Relaxed structures: SrGe2

In SrGe2, every Sr atom was replaced by Ba or La. Each began in the structure of SrGe2, and the atoms and the lattice relaxed within its symmetry.

SrGe2 (R-3m), relaxed in PBEsol (our DFT code):
{"group": "R-3m", "cell": {"a": 4.034, "c": 16.572}, "sites": [["Ge", "6c", 0, 0, 0.1993], ["Sr", "3a", 0, 0, 0]]}

SrGe2 (R-3m), relaxed in optPBE-vdW (VASP):
{"group": "R-3m", "cell": {"a": 4.121, "c": 16.762}, "sites": [["Ge", "6c", 0, 0, 0.1998], ["Sr", "3a", 0, 0, 0]]}

SrGe2 (R-3m), relaxed in SCAN (VASP):
{"group": "R-3m", "cell": {"a": 4.064, "c": 16.702}, "sites": [["Ge", "6c", 0, 0, 0.199], ["Sr", "3a", 0, 0, 0]]}

BaGe2 (R-3m), relaxed in r2SCAN (our DFT code):
{"group": "R-3m", "cell": {"a": 4.16, "c": 17.74}, "sites": [["Ba", "3a", 0, 0, 0], ["Ge", "6c", 0, 0, 0.1962]]}

BaGe2 (R-3m), relaxed in PBEsol (our DFT code):
{"group": "R-3m", "cell": {"a": 4.119, "c": 17.544}, "sites": [["Ba", "3a", 0, 0, 0], ["Ge", "6c", 0, 0, 0.1967]]}

BaGe2 (R-3m), relaxed in optPBE-vdW (VASP):
{"group": "R-3m", "cell": {"a": 4.218, "c": 17.758}, "sites": [["Ba", "3a", 0, 0, 0], ["Ge", "6c", 0, 0, 0.1973]]}

BaGe2 (R-3m), relaxed in SCAN (VASP):
{"group": "R-3m", "cell": {"a": 4.16, "c": 17.678}, "sites": [["Ba", "3a", 0, 0, 0], ["Ge", "6c", 0, 0, 0.1965]]}

LaGe2 (R-3m), relaxed in r2SCAN (our DFT code) (doubtful: two programs disagree under PBEsol):
{"group": "R-3m", "cell": {"a": 3.996, "c": 16.497}, "sites": [["Ge", "6c", 0, 0, 0.1994], ["La", "3a", 0, 0, 0]]}

LaGe2 (R-3m), relaxed in PBEsol (our DFT code) (doubtful: two programs disagree under PBEsol):
{"group": "R-3m", "cell": {"a": 3.952, "c": 16.345}, "sites": [["Ge", "6c", 0, 0, 0.2004], ["La", "3a", 0, 0, 0]]}

LaGe2 (R-3m), relaxed in optPBE-vdW (VASP):
{"group": "R-3m", "cell": {"a": 4.028, "c": 16.585}, "sites": [["Ge", "6c", 0, 0, 0.2008], ["La", "3a", 0, 0, 0]]}

LaGe2 (R-3m), relaxed in SCAN (VASP):
{"group": "R-3m", "cell": {"a": 3.992, "c": 16.417}, "sites": [["Ge", "6c", 0, 0, 0.2], ["La", "3a", 0, 0, 0]]}

BaGe2 (R-3m), held on the lattice of SrGe2, relaxed in r2SCAN (our DFT code):
{"group": "R-3m", "cell": {"a": 4.065, "c": 16.715}, "sites": [["Ba", "3a", 0, 0, 0], ["Ge", "6c", 0, 0, 0.1976]]}

BaGe2 (R-3m), held on the lattice of SrGe2, relaxed in PBEsol (our DFT code):
{"group": "R-3m", "cell": {"a": 4.034, "c": 16.572}, "sites": [["Ba", "3a", 0, 0, 0], ["Ge", "6c", 0, 0, 0.1981]]}

BaGe2 (R-3m), held on the lattice of SrGe2, relaxed in optPBE-vdW (VASP):
{"group": "R-3m", "cell": {"a": 4.121, "c": 16.762}, "sites": [["Ba", "3a", 0, 0, 0], ["Ge", "6c", 0, 0, 0.1987]]}

BaGe2 (R-3m), held on the lattice of SrGe2, relaxed in SCAN (VASP):
{"group": "R-3m", "cell": {"a": 4.064, "c": 16.701}, "sites": [["Ba", "3a", 0, 0, 0], ["Ge", "6c", 0, 0, 0.1979]]}
